Relaxed structures: WReS4

In WReS4 at 2 GPa, every W atom was replaced by V, Nb or Ta. Each began in the structure of WReS4, and the atoms and the lattice relaxed at 2 GPa within its symmetry.

TaReS4 (P-6m2), at 2 GPa, relaxed in rev-vdW-DF2 (VASP):
{"group": "P-6m2", "cell": {"a": 3.257, "c": 11.595}, "sites": [["Re", "1d", "1/3", "2/3", 0.5], ["S", "2g", 0, 0, 0.3716], ["S", "2h", "1/3", "2/3", 0.1365], ["Ta", "1a", 0, 0, 0]]}
